Relaxed structures: Hf3Rh6Zn2Ga

Hydrostatic pressure was applied to Hf3Rh6Zn2Ga. The atoms and the lattice relaxed at each pressure.

Hf3Rh6Zn2Ga (Immm), relaxed in r2SCAN+rVV10 (our DFT code):
{"group": "Immm", "cell": {"a": 4.38, "b": 6.258, "c": 13.127}, "sites": [["Ga", "2d", 0, 0.5, 0], ["Hf", "2a", 0, 0, 0], ["Hf", "4i", 0, 0, 0.3317], ["Rh", "4h", 0, 0.2478, 0.5], ["Rh", "8l", 0, 0.2513, 0.1659], ["Zn", "4j", 0, 0.5, 0.3337]]}

Hf3Rh6Zn2Ga (Immm), relaxed in TM (VASP):
{"group": "Immm", "cell": {"a": 4.382, "b": 6.246, "c": 13.144}, "sites": [["Ga", "2d", 0, 0.5, 0], ["Hf", "2a", 0, 0, 0], ["Hf", "4i", 0, 0, 0.3317], ["Rh", "4h", 0, 0.248, 0.5], ["Rh", "8l", 0, 0.2511, 0.166], ["Zn", "4j", 0, 0.5, 0.3336]]}

Hf3Rh6Zn2Ga (Immm), relaxed in optB88-vdW (CP2K):
{"group": "Immm", "cell": {"a": 4.367, "b": 6.513, "c": 13.111}, "sites": [["Ga", "2d", 0, 0.5, 0], ["Hf", "2a", 0, 0, 0], ["Hf", "4i", 0, 0, 0.3313], ["Rh", "4h", 0, 0.247, 0.5], ["Rh", "8l", 0, 0.2514, 0.1659], ["Zn", "4j", 0, 0.5, 0.334]]}

Hf3Rh6Zn2Ga (Immm), at 5 GPa, relaxed in r2SCAN (our DFT code):
{"group": "Immm", "cell": {"a": 4.364, "b": 6.224, "c": 13.079}, "sites": [["Ga", "2d", 0, 0.5, 0], ["Hf", "2a", 0, 0, 0], ["Hf", "4i", 0, 0, 0.3317], ["Rh", "4h", 0, 0.2478, 0.5], ["Rh", "8l", 0, 0.2512, 0.1659], ["Zn", "4j", 0, 0.5, 0.3337]]}

Hf3Rh6Zn2Ga (Immm), at 5 GPa, relaxed in PBEsol (our DFT code):
{"group": "Immm", "cell": {"a": 4.343, "b": 6.196, "c": 13.021}, "sites": [["Ga", "2d", 0, 0.5, 0], ["Hf", "2a", 0, 0, 0], ["Hf", "4i", 0, 0, 0.3315], ["Rh", "4h", 0, 0.2477, 0.5], ["Rh", "8l", 0, 0.2513, 0.1659], ["Zn", "4j", 0, 0.5, 0.3337]]}

Hf3Rh6Zn2Ga (Immm), at 5 GPa, relaxed in TM (VASP):
{"group": "Immm", "cell": {"a": 4.353, "b": 6.197, "c": 13.048}, "sites": [["Ga", "2d", 0, 0.5, 0], ["Hf", "2a", 0, 0, 0], ["Hf", "4i", 0, 0, 0.3316], ["Rh", "4h", 0, 0.248, 0.5], ["Rh", "8l", 0, 0.2511, 0.166], ["Zn", "4j", 0, 0.5, 0.3338]]}

Hf3Rh6Zn2Ga (Immm), at 5 GPa, relaxed in HSE06 (our DFT code):
{"group": "Immm", "cell": {"a": 4.364, "b": 6.225, "c": 13.083}, "sites": [["Ga", "2d", 0, 0.5, 0], ["Hf", "2a", 0, 0, 0], ["Hf", "4i", 0, 0, 0.3315], ["Rh", "4h", 0, 0.2471, 0.5], ["Rh", "8l", 0, 0.2515, 0.1657], ["Zn", "4j", 0, 0.5, 0.3337]]}

Hf3Rh6Zn2Ga (Immm), at 10 GPa, relaxed in r2SCAN (our DFT code):
{"group": "Immm", "cell": {"a": 4.335, "b": 6.175, "c": 12.993}, "sites": [["Ga", "2d", 0, 0.5, 0], ["Hf", "2a", 0, 0, 0], ["Hf", "4i", 0, 0, 0.3317], ["Rh", "4h", 0, 0.2479, 0.5], ["Rh", "8l", 0, 0.2512, 0.1659], ["Zn", "4j", 0, 0.5, 0.3336]]}

Hf3Rh6Zn2Ga (Immm), at 10 GPa, relaxed in PBEsol (our DFT code):
{"group": "Immm", "cell": {"a": 4.315, "b": 6.146, "c": 12.937}, "sites": [["Ga", "2d", 0, 0.5, 0], ["Hf", "2a", 0, 0, 0], ["Hf", "4i", 0, 0, 0.3315], ["Rh", "4h", 0, 0.2478, 0.5], ["Rh", "8l", 0, 0.2512, 0.1659], ["Zn", "4j", 0, 0.5, 0.3337]]}

Hf3Rh6Zn2Ga (Immm), at 10 GPa, relaxed in TM (VASP):
{"group": "Immm", "cell": {"a": 4.324, "b": 6.153, "c": 12.961}, "sites": [["Ga", "2d", 0, 0.5, 0], ["Hf", "2a", 0, 0, 0], ["Hf", "4i", 0, 0, 0.3316], ["Rh", "4h", 0, 0.248, 0.5], ["Rh", "8l", 0, 0.2511, 0.166], ["Zn", "4j", 0, 0.5, 0.3339]]}

Hf3Rh6Zn2Ga (Immm), at 10 GPa, relaxed in HSE06 (our DFT code):
{"group": "Immm", "cell": {"a": 4.335, "b": 6.175, "c": 12.997}, "sites": [["Ga", "2d", 0, 0.5, 0], ["Hf", "2a", 0, 0, 0], ["Hf", "4i", 0, 0, 0.3315], ["Rh", "4h", 0, 0.2473, 0.5], ["Rh", "8l", 0, 0.2513, 0.1658], ["Zn", "4j", 0, 0.5, 0.3337]]}

Hf3Rh6Zn2Ga (Immm), at 15 GPa, relaxed in r2SCAN (our DFT code):
{"group": "Immm", "cell": {"a": 4.307, "b": 6.133, "c": 12.913}, "sites": [["Ga", "2d", 0, 0.5, 0], ["Hf", "2a", 0, 0, 0], ["Hf", "4i", 0, 0, 0.3317], ["Rh", "4h", 0, 0.248, 0.5], ["Rh", "8l", 0, 0.2511, 0.166], ["Zn", "4j", 0, 0.5, 0.3336]]}

Hf3Rh6Zn2Ga (Immm), at 15 GPa, relaxed in PBEsol (our DFT code):
{"group": "Immm", "cell": {"a": 4.288, "b": 6.105, "c": 12.858}, "sites": [["Ga", "2d", 0, 0.5, 0], ["Hf", "2a", 0, 0, 0], ["Hf", "4i", 0, 0, 0.3315], ["Rh", "4h", 0, 0.2479, 0.5], ["Rh", "8l", 0, 0.2512, 0.1659], ["Zn", "4j", 0, 0.5, 0.3337]]}

Hf3Rh6Zn2Ga (Immm), at 15 GPa, relaxed in r2SCAN+rVV10 (our DFT code):
{"group": "Immm", "cell": {"a": 4.295, "b": 6.115, "c": 12.876}, "sites": [["Ga", "2d", 0, 0.5, 0], ["Hf", "2a", 0, 0, 0], ["Hf", "4i", 0, 0, 0.3317], ["Rh", "4h", 0, 0.248, 0.5], ["Rh", "8l", 0, 0.2511, 0.166], ["Zn", "4j", 0, 0.5, 0.3336]]}

Hf3Rh6Zn2Ga (Immm), at 15 GPa, relaxed in TM (VASP):
{"group": "Immm", "cell": {"a": 4.298, "b": 6.112, "c": 12.878}, "sites": [["Ga", "2d", 0, 0.5, 0], ["Hf", "2a", 0, 0, 0], ["Hf", "4i", 0, 0, 0.3317], ["Rh", "4h", 0, 0.2483, 0.5], ["Rh", "8l", 0, 0.251, 0.166], ["Zn", "4j", 0, 0.5, 0.3334]]}

Hf3Rh6Zn2Ga (Immm), at 15 GPa, relaxed in HSE06 (our DFT code):
{"group": "Immm", "cell": {"a": 4.307, "b": 6.134, "c": 12.915}, "sites": [["Ga", "2d", 0, 0.5, 0], ["Hf", "2a", 0, 0, 0], ["Hf", "4i", 0, 0, 0.3315], ["Rh", "4h", 0, 0.2473, 0.5], ["Rh", "8l", 0, 0.2513, 0.1658], ["Zn", "4j", 0, 0.5, 0.3337]]}

Hf3Rh6Zn2Ga (Immm), at 15 GPa, relaxed in optB88-vdW (CP2K):
{"group": "Immm", "cell": {"a": 4.334, "b": 6.171, "c": 13.002}, "sites": [["Ga", "2d", 0, 0.5, 0], ["Hf", "2a", 0, 0, 0], ["Hf", "4i", 0, 0, 0.3318], ["Rh", "4h", 0, 0.2482, 0.5], ["Rh", "8l", 0, 0.2509, 0.166], ["Zn", "4j", 0, 0.5, 0.3335]]}
